Relaxed structures: CoNi4Si10

Biaxial strain was applied to CoNi4Si10 in the (100) plane. Positive strain is tensile. Indices refer to the conventional cell of the ordered crystal (Immm). On the cubic axes of the simpler crystal in which Co and Ni aren't told apart, (100) is of the type {110}. The atoms and the rest of the lattice relaxed, so that the only stress is the imposed one.

CoNi4Si10 (Immm), -1% biaxial strain in the (100) plane, relaxed in PBEsol (VASP):
{"group": "Immm", "cell": {"a": 3.833, "b": 5.287, "c": 18.805}, "sites": [["Co", "2a", 0, 0, 0], ["Ni", "4i", 0, 0, 0.2003], ["Ni", "4i", 0, 0, 0.3994], ["Si", "4h", 0, 0.2545, 0.5], ["Si", "8l", 0, 0.2506, 0.0986], ["Si", "8l", 0, 0.253, 0.3004]]}

CoNi4Si10 (Immm), -1% biaxial strain in the (100) plane, relaxed in r2SCAN (VASP):
{"group": "Immm", "cell": {"a": 3.819, "b": 5.287, "c": 18.762}, "sites": [["Co", "2a", 0, 0, 0], ["Ni", "4i", 0, 0, 0.2005], ["Ni", "4i", 0, 0, 0.3993], ["Si", "4h", 0, 0.2543, 0.5], ["Si", "8l", 0, 0.2504, 0.0986], ["Si", "8l", 0, 0.2528, 0.3005]]}

CoNi4Si10 (Immm), -2% biaxial strain in the (100) plane, relaxed in PBEsol (VASP):
{"group": "Immm", "cell": {"a": 3.868, "b": 5.233, "c": 18.615}, "sites": [["Co", "2a", 0, 0, 0], ["Ni", "4i", 0, 0, 0.2003], ["Ni", "4i", 0, 0, 0.3994], ["Si", "4h", 0, 0.2566, 0.5], ["Si", "8l", 0, 0.253, 0.0986], ["Si", "8l", 0, 0.2552, 0.3004]]}

CoNi4Si10 (Immm), -2% biaxial strain in the (100) plane, relaxed in r2SCAN (VASP):
{"group": "Immm", "cell": {"a": 3.856, "b": 5.234, "c": 18.572}, "sites": [["Co", "2a", 0, 0, 0], ["Ni", "4i", 0, 0, 0.2004], ["Ni", "4i", 0, 0, 0.3994], ["Si", "4h", 0, 0.2566, 0.5], ["Si", "8l", 0, 0.2529, 0.0986], ["Si", "8l", 0, 0.2552, 0.3004]]}

CoNi4Si10 (Immm), -3% biaxial strain in the (100) plane, relaxed in PBEsol (VASP):
{"group": "Immm", "cell": {"a": 3.901, "b": 5.18, "c": 18.425}, "sites": [["Co", "2a", 0, 0, 0], ["Ni", "4i", 0, 0, 0.2002], ["Ni", "4i", 0, 0, 0.3994], ["Si", "4h", 0, 0.2584, 0.5], ["Si", "8l", 0, 0.2551, 0.0987], ["Si", "8l", 0, 0.2573, 0.3003]]}

CoNi4Si10 (Immm), -3% biaxial strain in the (100) plane, relaxed in r2SCAN (VASP):
{"group": "Immm", "cell": {"a": 3.888, "b": 5.18, "c": 18.383}, "sites": [["Co", "2a", 0, 0, 0], ["Ni", "4i", 0, 0, 0.2003], ["Ni", "4i", 0, 0, 0.3994], ["Si", "4h", 0, 0.2584, 0.5], ["Si", "8l", 0, 0.2549, 0.0987], ["Si", "8l", 0, 0.2572, 0.3004]]}

CoNi4Si10 (Immm), -3% biaxial strain in the (100) plane, relaxed in PBE (CP2K):
{"group": "Immm", "cell": {"a": 3.942, "b": 5.24, "c": 18.611}, "sites": [["Co", "2a", 0, 0, 0], ["Ni", "4i", 0, 0, 0.2002], ["Ni", "4i", 0, 0, 0.3995], ["Si", "4h", 0, 0.259, 0.5], ["Si", "8l", 0, 0.2553, 0.0986], ["Si", "8l", 0, 0.2575, 0.3004]]}

CoNi4Si10 (Immm), -3% biaxial strain in the (100) plane, other dimensions held, relaxed in PBEsol (VASP):
{"group": "Immm", "cell": {"a": 3.8, "b": 5.18, "c": 18.425}, "sites": [["Co", "2a", 0, 0, 0], ["Ni", "4i", 0, 0, 0.2003], ["Ni", "4i", 0, 0, 0.3994], ["Si", "4h", 0, 0.2558, 0.5], ["Si", "8l", 0, 0.2522, 0.0987], ["Si", "8l", 0, 0.2544, 0.3004]]}

CoNi4Si10 (Immm), -3% biaxial strain in the (100) plane, other dimensions held, relaxed in r2SCAN (VASP):
{"group": "Immm", "cell": {"a": 3.787, "b": 5.18, "c": 18.383}, "sites": [["Co", "2a", 0, 0, 0], ["Ni", "4i", 0, 0, 0.2004], ["Ni", "4i", 0, 0, 0.3994], ["Si", "4h", 0, 0.2556, 0.5], ["Si", "8l", 0, 0.252, 0.0987], ["Si", "8l", 0, 0.2542, 0.3004]]}
